Relaxed structures: WMo3S2Te6

One point defect at a time was put into WMo3S2Te6: S vacancy (next to 3 Mo); Mo vacancy (site 3 of 3); Te vacancy (site 5 of 6). The perfect cell has 24 atoms. Its lattice was held, and the atoms relaxed.

WMo3S2Te6 (Cm), relaxed in r2SCAN+rVV10:
{"group": "Cm", "cell": {"a": 28.536, "b": 3.44, "c": 5.952, "beta": 99.96}, "sites": [["Mo", "2a", 0.1288, 0.5, 0.9309], ["Mo", "2a", 0.1293, 0, 0.4518], ["Mo", "2a", 0.3709, 0.5, 0.5493], ["S", "2a", 0.1802, 0, 0.8183], ["S", "2a", 0.3198, 0.5, 0.1806], ["Te", "2a", 0.0613, 0, 0.7196], ["Te", "2a", 0.0653, 0.5, 0.2207], ["Te", "2a", 0.1941, 0.5, 0.3259], ["Te", "2a", 0.3058, 0, 0.6736], ["Te", "2a", 0.4348, 0, 0.7797], ["Te", "2a", 0.4387, 0.5, 0.281], ["W", "2a", 0.371, 0, 0.0686]]}

WMo3S2Te6 (Cm), relaxed in rVV10:
{"group": "Cm", "cell": {"a": 28.535, "b": 3.496, "c": 6.043, "beta": 99.74}, "sites": [["Mo", "2a", 0.1292, 0.5, 0.9279], ["Mo", "2a", 0.1297, 0, 0.45], ["Mo", "2a", 0.3705, 0.5, 0.5512], ["S", "2a", 0.1811, 0, 0.8149], ["S", "2a", 0.3188, 0.5, 0.184], ["Te", "2a", 0.0605, 0, 0.7183], ["Te", "2a", 0.0648, 0.5, 0.2195], ["Te", "2a", 0.1956, 0.5, 0.322], ["Te", "2a", 0.3043, 0, 0.6773], ["Te", "2a", 0.4354, 0, 0.781], ["Te", "2a", 0.4395, 0.5, 0.2823], ["W", "2a", 0.3706, 0, 0.0715]]}

A neutral S vacancy (next to 3 Mo) in WMo3S2Te6 (Cm), 24-atom cell, relaxed in r2SCAN+rVV10:
23
Lattice="-1.3284 -3.4403 5.8017 1.3284 -3.4403 -5.8017 13.1477 1.7202 5.5422" pbc="T T T"
Te 2.597 -3.441 -3.467
Mo 4.002 -3.44 -1.202
Te 8.932 -3.44 -0.561
Te 2.022 -5.13 -0.509
Te 2.021 -1.751 -0.51
Te 5.527 -1.716 0.288
Mo 10.482 -1.721 0.889
Mo 3.28 -5.163 1.892
Mo 3.279 -1.718 1.89
Te 1.251 -3.441 2.319
S 8.652 -1.722 2.463
S 4.475 -3.44 3.1
Te 11.909 -1.721 3.198
W 9.847 -3.44 3.683
W 9.848 -0.001 3.68
Mo 2.665 -3.44 4.652
Te 7.603 -3.44 5.251
Te 11.14 -3.441 6.067
Te 4.198 -1.724 6.089
Te 11.142 0 6.064
Mo 9.153 -1.719 6.69
S 7.324 -1.719 8.264
Te 10.579 -1.719 9

A neutral S vacancy (next to 3 Mo) in WMo3S2Te6 (Cm), 24-atom cell, relaxed in rVV10:
23
Lattice="-1.3678 -3.4956 5.8862 1.3678 -3.4956 -5.8862 13.1505 1.7478 5.5342" pbc="T T T"
Te 2.604 -3.496 -3.528
Mo 4.035 -3.495 -1.229
Te 8.924 -3.496 -0.662
Te 2.021 -5.215 -0.525
Te 2.02 -1.776 -0.525
Te 5.574 -1.744 0.3
Mo 10.495 -1.75 0.819
Mo 3.288 -5.247 1.925
Mo 3.288 -1.744 1.924
Te 1.219 -3.496 2.346
S 8.638 -1.749 2.41
S 4.495 -3.495 3.146
Te 11.945 -1.749 3.167
W 9.842 -3.495 3.648
W 9.843 -0.001 3.645
Mo 2.66 -3.495 4.714
Te 7.557 -3.496 5.235
Te 11.149 -3.496 6.076
Te 11.151 0 6.073
Te 4.206 -1.751 6.187
Mo 9.127 -1.746 6.705
S 7.27 -1.747 8.297
Te 10.575 -1.747 9.054

A neutral Mo vacancy (site 3 of 3) in WMo3S2Te6 (Cm), 24-atom cell, relaxed in r2SCAN+rVV10:
23
Lattice="-1.3284 -3.4403 5.8017 1.3284 -3.4403 -5.8017 13.1477 1.7202 5.5422" pbc="T T T"
Te 2.548 -3.441 -3.431
S 5.801 -3.438 -2.69
Mo 3.985 -3.438 -1.123
Te 2.002 -5.17 -0.497
Te 2.001 -1.711 -0.494
Te 5.534 -1.72 0.329
Mo 3.276 -5.163 1.889
Mo 3.281 -1.718 1.89
S 9.09 -1.72 2.212
Te 1.22 -3.44 2.36
S 4.478 -3.443 3.103
W 9.855 -3.401 3.591
Te 12.047 -1.72 3.631
W 9.855 -0.039 3.591
Mo 2.667 -3.443 4.67
Te 7.564 -3.21 5.034
Te 7.566 -0.227 5.036
Te 10.966 -3.613 6.127
Te 4.19 -1.721 6.129
Te 10.968 0.17 6.126
Mo 9.147 -1.72 6.709
S 7.336 -1.72 8.232
Te 10.593 -1.72 8.974

A neutral Mo vacancy (site 3 of 3) in WMo3S2Te6 (Cm), 24-atom cell, relaxed in rVV10:
23
Lattice="-1.3678 -3.4956 5.8862 1.3678 -3.4956 -5.8862 13.1505 1.7478 5.5342" pbc="T T T"
Te 2.557 -3.497 -3.495
S 5.858 -3.492 -2.733
Mo 4.018 -3.492 -1.148
Te 2.003 -5.254 -0.517
Te 2.001 -1.737 -0.513
Te 5.589 -1.748 0.34
Mo 3.284 -5.246 1.914
Mo 3.291 -1.746 1.915
S 9.056 -1.748 2.162
Te 1.19 -3.495 2.381
S 4.497 -3.499 3.143
W 9.838 -3.458 3.553
Te 12.075 -1.748 3.581
W 9.838 -0.038 3.553
Mo 2.663 -3.499 4.729
Te 7.528 -3.306 5.038
Te 7.527 -0.189 5.039
Te 10.981 -3.654 6.129
Te 10.98 0.159 6.13
Te 4.202 -1.748 6.221
Mo 9.115 -1.748 6.727
S 7.269 -1.748 8.261
Te 10.581 -1.748 9.028

A neutral Te vacancy (site 5 of 6) in WMo3S2Te6 (Cm), 24-atom cell, spin-polarized, relaxed in r2SCAN+rVV10:
23
Lattice="-1.3284 -3.4403 5.8017 1.3284 -3.4403 -5.8017 13.1477 1.7202 5.5422" pbc="T T T"
Te 2.607 -3.469 -3.467
S 5.833 -3.433 -2.744
Mo 4.022 -3.394 -1.177
Te 2.064 -5.161 -0.573
Te 8.908 -3.437 -0.528
Te 2.04 -1.72 -0.539
Mo 10.458 -1.72 0.915
Mo 3.323 -5.161 1.84
Mo 3.336 -1.72 1.818
Te 1.279 -3.412 2.335
S 8.622 -5.16 2.485
S 8.617 -1.72 2.481
S 4.505 -3.448 3.057
Te 11.882 -1.72 3.222
W 9.817 -3.439 3.702
W 9.818 -0.002 3.703
Mo 2.694 -3.487 4.625
Te 7.58 -3.443 5.273
Te 11.115 -3.439 6.086
Te 4.215 -1.72 6.069
Te 11.115 -0.001 6.086
Mo 9.127 -1.72 6.714
Te 10.552 -1.72 9.023

A neutral Te vacancy (site 5 of 6) in WMo3S2Te6 (Cm), 24-atom cell, spin-polarized, relaxed in rVV10:
23
Lattice="-1.3678 -3.4956 5.8862 1.3678 -3.4956 -5.8862 13.1505 1.7478 5.5342" pbc="T T T"
Te 2.618 -3.52 -3.529
S 5.893 -3.489 -2.783
Mo 4.057 -3.445 -1.199
Te 2.066 -5.243 -0.584
Te 8.899 -3.493 -0.627
Te 2.039 -1.747 -0.553
Mo 10.47 -1.749 0.847
Mo 3.348 -1.748 1.847
Mo 3.337 -5.242 1.871
Te 1.25 -3.47 2.356
S 8.599 -1.748 2.43
S 4.526 -3.501 3.102
Te 11.917 -1.748 3.194
W 9.811 -3.494 3.669
W 9.811 -0.003 3.669
Mo 2.69 -3.545 4.686
Te 7.531 -3.5 5.26
Te 11.122 -3.496 6.097
Te 11.123 -0.001 6.097
Te 4.226 -1.747 6.161
Mo 9.1 -1.748 6.731
S 7.24 -1.748 8.32
Te 10.547 -1.748 9.079
